Relaxed structures: Nb6BiSb

One point defect at a time was put into Nb6BiSb: Nb vacancy; Nb-on-Bi antisite. The perfect cell has 32 atoms. Its lattice was held, and the atoms relaxed.

A neutral Nb vacancy in Nb6BiSb (Pm-3), 32-atom cell, relaxed in r2SCAN:
{"group": "Imm2", "cell": {"a": 10.636, "b": 10.636, "c": 10.636}, "sites": [["Bi", "4c", 0.2431, 0.5, 0.2439], ["Bi", "4c", 0.2487, 0.5, 0.7476], ["Nb", "2a", 0, 0, 0.1229], ["Nb", "2a", 0, 0, 0.3764], ["Nb", "2a", 0, 0, 0.6249], ["Nb", "2a", 0, 0, 0.8755], ["Nb", "2b", 0, 0.5, 0.376], ["Nb", "2b", 0, 0.5, 0.6247], ["Nb", "2b", 0, 0.5, 0.8809], ["Nb", "8e", 0.1232, 0.2487, 0.7512], ["Nb", "8e", 0.1234, 0.2467, 0.255], ["Nb", "8e", 0.2466, 0.1272, 0.4951], ["Nb", "8e", 0.2495, 0.1259, 0.9986], ["Sb", "4d", 0, 0.2506, 0.5028], ["Sb", "4d", 0, 0.2524, 0.0034]]}

A neutral Nb vacancy in Nb6BiSb (Pm-3), 32-atom cell, relaxed in PBEsol:
{"group": "Imm2", "cell": {"a": 10.547, "b": 10.547, "c": 10.547}, "sites": [["Bi", "4d", 0, 0.2426, 0.5059], ["Bi", "4d", 0, 0.2487, 0.0022], ["Nb", "2a", 0, 0, 0.1252], ["Nb", "2a", 0, 0, 0.3735], ["Nb", "2a", 0, 0, 0.8693], ["Nb", "2b", 0, 0.5, 0.1274], ["Nb", "2b", 0, 0.5, 0.3745], ["Nb", "2b", 0, 0.5, 0.6247], ["Nb", "2b", 0, 0.5, 0.8736], ["Nb", "8e", 0.1258, 0.2507, 0.2516], ["Nb", "8e", 0.1271, 0.2531, 0.7543], ["Nb", "8e", 0.247, 0.3764, 0.9956], ["Nb", "8e", 0.2485, 0.3765, 0.4987], ["Sb", "4c", 0.2472, 0, 0.7469], ["Sb", "4c", 0.2494, 0, 0.2474]]}

A neutral Nb-on-Bi antisite in Nb6BiSb (Pm-3), 32-atom cell, relaxed in r2SCAN:
{"group": "Im-3", "cell": {"a": 10.636}, "sites": [["Bi", "6b", 0, 0, 0.5], ["Nb", "2a", 0, 0, 0], ["Nb", "24g", 0, 0.2468, 0.124], ["Nb", "24g", 0, 0.248, 0.3733], ["Sb", "8c", 0.25, 0.25, 0.25]]}

A neutral Nb-on-Bi antisite in Nb6BiSb (Pm-3), 32-atom cell, relaxed in PBEsol:
{"group": "Im-3", "cell": {"a": 10.547}, "sites": [["Bi", "6b", 0, 0, 0.5], ["Nb", "2a", 0, 0, 0], ["Nb", "24g", 0, 0.2467, 0.1241], ["Nb", "24g", 0, 0.2482, 0.3732], ["Sb", "8c", 0.25, 0.25, 0.25]]}
